Monoclinic SnHg2Mg3Se6 from first principles

This crystal was derived from SnHg2Zn3Te6 (C2; itself made from HgTe by substitution) by replacing Te by Se, then replacing Zn by Mg.

r2SCAN: meta-GGA DFT (VASP), gave the structure
PBEsol: plane-wave DFT (VASP), relaxed for itself

Computing times, on virtual CPUs of a shared Intel Xeon server
Method | k-points | One run
r2SCAN (VASP) | 6×6×5 | not given
r2SCAN (GPAW) | 6×6×5 | 7.4 min on 8 CPUs
PBEsol (VASP) | 6×6×5 | not given
HSE06 (VASP) | 6×6×6 | not given
One run is the wall time to compute the 12-atom cell from scratch, at fixed geometry with those k-points, plus any analysis of its bands, orbitals and charges, which differs between methods. HSE06 (VASP) takes its exact exchange from every second k-point along each axis.

The density of states is a broadened average over interpolated bands, and can be 20% or more from the value at the Fermi level itself.

data_SnHg2Mg3Se6
_symmetry_space_group_name_H-M 'C2'
_symmetry_Int_Tables_number 5
_cell_length_a 6.914
_cell_length_b 12.154
_cell_length_c 6.887
_cell_angle_alpha 90
_cell_angle_beta 108.53
_cell_angle_gamma 90
loop_
_atom_site_label
_atom_site_fract_x
_atom_site_fract_y
_atom_site_fract_z
Mg1 0 0.4981 0.5
Mg2 0 0.6662 0
Mg3 0 0.1647 0.5
Sn1 0 0.8328 0.5
Se1 0.2538 0.0131 0.7378
Se2 0.2368 0.3281 0.7482
Se3 0.2632 0.1592 0.2553
Hg1 0 0.0035 0
Hg2 0 0.334 0

Method | Formation energy (eV/atom) | Volume per atom (Å³) | Density of states within 0.4 eV of E_F (states/eV per atom)
r2SCAN | −0.795 | 22.86 | 0.11
PBEsol | −0.705 | 22.33 | 0.14

It has no band gap in r2SCAN, and the states at the Fermi level are mainly Se p and Hg s. The machine-learned potential PET-OMat-S has no result, as its cell changes shape by over a third as it relaxes.